Monoclinic SnPtTe4 from first principles

This crystal was derived from SnPtSe4 (C2/m; itself made from PtSe2 by substitution) by replacing Se by Te.

Structure relaxed by PBE+D3(BJ) in the program VASP.

Computing times, on virtual CPUs of a shared server
Method | k-points | One run
PBE+D3(BJ) (VASP) | 10×10×6 | 4.3 min on 2 CPUs
r2SCAN+rVV10 (VASP) | 10×10×6 | 4.2 min on 8 CPUs
One run is the wall time to compute the 6-atom cell from scratch, at fixed geometry with those k-points, plus any analysis of its bands, orbitals and charges, which differs between methods.

The density of states is a broadened average over interpolated bands, and can be 20% or more from the value at the Fermi level itself.

The crystal is monoclinic (C2/m). Its primitive cell in POSCAR format:
SnPtTe4
1.0
6.4669 -2.0725 -0.4898
6.4669 2.0725 -0.4898
-3.4441 0 6.3551
Te Sn Pt
4 1 1
Direct
0.8637 0.8637 0.2233
0.1363 0.1363 0.7767
0.3553 0.3553 0.666
0.6447 0.6447 0.334
0 0 0
0.5 0.5 0.5

Property | PBE+D3(BJ)
Formation energy (eV/atom) | −0.246
Volume per atom (Å³) | 27.23
Density of states at E_F (states/eV per atom) | 0.42

It has no band gap in PBE+D3(BJ), and the states at the Fermi level are mainly Te p and Pt d.